Relaxed structures: Cu2ZnO4

Biaxial strain was applied to Cu2ZnO4 in the (110) plane. Positive strain is tensile. Indices refer to the conventional cell of the ordered crystal (I41/amd). The atoms and the rest of the lattice relaxed, so that the only stress is the imposed one.

Cu2ZnO4 (I41/amd), relaxed in PBE (GPAW):
{"group": "I4_1/amd", "origin": 2, "cell": {"a": 5.496, "c": 10.812}, "sites": [["Cu", "8c", 0, 0, 0], ["O", "16h", 0, 0.0209, 0.747], ["Zn", "4b", 0, 0.25, 0.375]]}

Cu2ZnO4 (I41/amd), -1% biaxial strain in the (110) plane, relaxed in PBE (GPAW):
{"group": "Fddd", "origin": 2, "cell": {"a": 7.69, "b": 7.853, "c": 10.706}, "sites": [["Cu", "16c", 0, 0, 0], ["O", "32h", 0.0082, 0.0126, 0.2521], ["Zn", "8b", 0.125, 0.125, 0.625]]}

Cu2ZnO4 (I41/amd), +1% biaxial strain in the (110) plane, relaxed in PBE (GPAW):
{"group": "Fddd", "origin": 2, "cell": {"a": 7.695, "b": 7.846, "c": 10.923}, "sites": [["Cu", "16d", 0, 0, 0.5], ["O", "32h", 0.0084, 0.0125, 0.7539], ["Zn", "8a", 0.125, 0.125, 0.125]]}

Cu2ZnO4 (I41/amd), +2% biaxial strain in the (110) plane, relaxed in PBE (GPAW):
{"group": "Fddd", "origin": 2, "cell": {"a": 7.612, "b": 7.923, "c": 11.031}, "sites": [["Cu", "16d", 0, 0, 0.5], ["O", "32h", 0.0061, 0.0147, 0.7548], ["Zn", "8a", 0.125, 0.125, 0.125]]}

Cu2ZnO4 (I41/amd), +2% biaxial strain in the (110) plane, other dimensions held, relaxed in PBE (GPAW):
{"group": "Fddd", "origin": 2, "cell": {"a": 7.768, "b": 7.923, "c": 11.031}, "sites": [["Cu", "16d", 0, 0, 0.5], ["O", "32h", 0.01, 0.0141, 0.7569], ["Zn", "8a", 0.125, 0.125, 0.125]]}
